Relaxed structures: AgIn

Biaxial strain was applied to AgIn in the (0001) plane. Positive strain is tensile. The atoms and the rest of the lattice relaxed, so that the only stress is the imposed one.

AgIn (P3m1), unstable to distortion according to a learned potential, relaxed in r2SCAN (VASP):
{"group": "P3m1", "cell": {"a": 3.22, "c": 18.671}, "sites": [["Ag", "1a", 0, 0, 0.4906], ["Ag", "1b", "1/3", "2/3", 0.1277], ["Ag", "1c", "2/3", "1/3", 0.3746], ["Ag", "1c", "2/3", "1/3", 0.8809], ["In", "1a", 0, 0, 0.0045], ["In", "1a", 0, 0, 0.2516], ["In", "1a", 0, 0, 0.7561], ["In", "1b", "1/3", "2/3", 0.6141]]}

AgIn (P3m1), unstable to distortion according to a learned potential, relaxed in PBEsol (VASP):
{"group": "P3m1", "cell": {"a": 3.178, "c": 18.49}, "sites": [["Ag", "1a", 0, 0, 0.4905], ["Ag", "1b", "1/3", "2/3", 0.1279], ["Ag", "1c", "2/3", "1/3", 0.3744], ["Ag", "1c", "2/3", "1/3", 0.881], ["In", "1a", 0, 0, 0.0046], ["In", "1a", 0, 0, 0.2518], ["In", "1a", 0, 0, 0.7563], ["In", "1b", "1/3", "2/3", 0.6135]]}

AgIn (P3m1), +0.8% biaxial strain in the (0001) plane, relaxed in r2SCAN (VASP):
{"group": "P3m1", "cell": {"a": 3.245, "c": 18.53}, "sites": [["Ag", "1a", 0, 0, 0.4905], ["Ag", "1b", "1/3", "2/3", 0.1278], ["Ag", "1c", "2/3", "1/3", 0.3745], ["Ag", "1c", "2/3", "1/3", 0.8812], ["In", "1a", 0, 0, 0.0046], ["In", "1a", 0, 0, 0.2516], ["In", "1a", 0, 0, 0.7563], ["In", "1b", "1/3", "2/3", 0.6136]]}

AgIn (P3m1), +0.8% biaxial strain in the (0001) plane, relaxed in PBEsol (VASP):
{"group": "P3m1", "cell": {"a": 3.203, "c": 18.352}, "sites": [["Ag", "1a", 0, 0, 0.4904], ["Ag", "1b", "1/3", "2/3", 0.128], ["Ag", "1c", "2/3", "1/3", 0.3743], ["Ag", "1c", "2/3", "1/3", 0.8812], ["In", "1a", 0, 0, 0.0048], ["In", "1a", 0, 0, 0.2518], ["In", "1a", 0, 0, 0.7564], ["In", "1b", "1/3", "2/3", 0.6131]]}

AgIn (P3m1), +1.6% biaxial strain in the (0001) plane, relaxed in r2SCAN (VASP):
{"group": "P3m1", "cell": {"a": 3.271, "c": 18.399}, "sites": [["Ag", "1a", 0, 0, 0.4903], ["Ag", "1b", "1/3", "2/3", 0.1279], ["Ag", "1c", "2/3", "1/3", 0.3743], ["Ag", "1c", "2/3", "1/3", 0.8814], ["In", "1a", 0, 0, 0.0049], ["In", "1a", 0, 0, 0.2515], ["In", "1a", 0, 0, 0.7566], ["In", "1b", "1/3", "2/3", 0.6131]]}

AgIn (P3m1), +1.6% biaxial strain in the (0001) plane, relaxed in PBEsol (VASP):
{"group": "P3m1", "cell": {"a": 3.228, "c": 18.208}, "sites": [["Ag", "1a", 0, 0, 0.4903], ["Ag", "1b", "1/3", "2/3", 0.1281], ["Ag", "1c", "2/3", "1/3", 0.3741], ["Ag", "1c", "2/3", "1/3", 0.8815], ["In", "1a", 0, 0, 0.005], ["In", "1a", 0, 0, 0.2517], ["In", "1a", 0, 0, 0.7566], ["In", "1b", "1/3", "2/3", 0.6127]]}

AgIn (P3m1), +2.4% biaxial strain in the (0001) plane, relaxed in r2SCAN (VASP):
{"group": "P3m1", "cell": {"a": 3.296, "c": 18.271}, "sites": [["Ag", "1a", 0, 0, 0.4899], ["Ag", "1b", "1/3", "2/3", 0.1281], ["Ag", "1c", "2/3", "1/3", 0.3741], ["Ag", "1c", "2/3", "1/3", 0.8817], ["In", "1a", 0, 0, 0.0052], ["In", "1a", 0, 0, 0.2515], ["In", "1a", 0, 0, 0.757], ["In", "1b", "1/3", "2/3", 0.6125]]}

AgIn (P3m1), +2.4% biaxial strain in the (0001) plane, relaxed in PBEsol (VASP):
{"group": "P3m1", "cell": {"a": 3.254, "c": 18.079}, "sites": [["Ag", "1a", 0, 0, 0.4899], ["Ag", "1b", "1/3", "2/3", 0.1282], ["Ag", "1c", "2/3", "1/3", 0.374], ["Ag", "1c", "2/3", "1/3", 0.8818], ["In", "1a", 0, 0, 0.0052], ["In", "1a", 0, 0, 0.2517], ["In", "1a", 0, 0, 0.757], ["In", "1b", "1/3", "2/3", 0.6122]]}

AgIn (P3m1), +2.4% biaxial strain in the (0001) plane, other dimensions held, relaxed in r2SCAN (VASP):
{"group": "P3m1", "cell": {"a": 3.296, "c": 18.678}, "sites": [["Ag", "1a", 0, 0, 0.4896], ["Ag", "1b", "1/3", "2/3", 0.128], ["Ag", "1c", "2/3", "1/3", 0.3743], ["Ag", "1c", "2/3", "1/3", 0.8819], ["In", "1a", 0, 0, 0.0051], ["In", "1a", 0, 0, 0.2515], ["In", "1a", 0, 0, 0.7568], ["In", "1b", "1/3", "2/3", 0.6127]]}

AgIn (P3m1), +2.4% biaxial strain in the (0001) plane, other dimensions held, relaxed in PBEsol (VASP):
{"group": "P3m1", "cell": {"a": 3.254, "c": 18.491}, "sites": [["Ag", "1a", 0, 0, 0.4895], ["Ag", "1b", "1/3", "2/3", 0.1282], ["Ag", "1c", "2/3", "1/3", 0.3741], ["Ag", "1c", "2/3", "1/3", 0.882], ["In", "1a", 0, 0, 0.0052], ["In", "1a", 0, 0, 0.2518], ["In", "1a", 0, 0, 0.757], ["In", "1b", "1/3", "2/3", 0.6121]]}
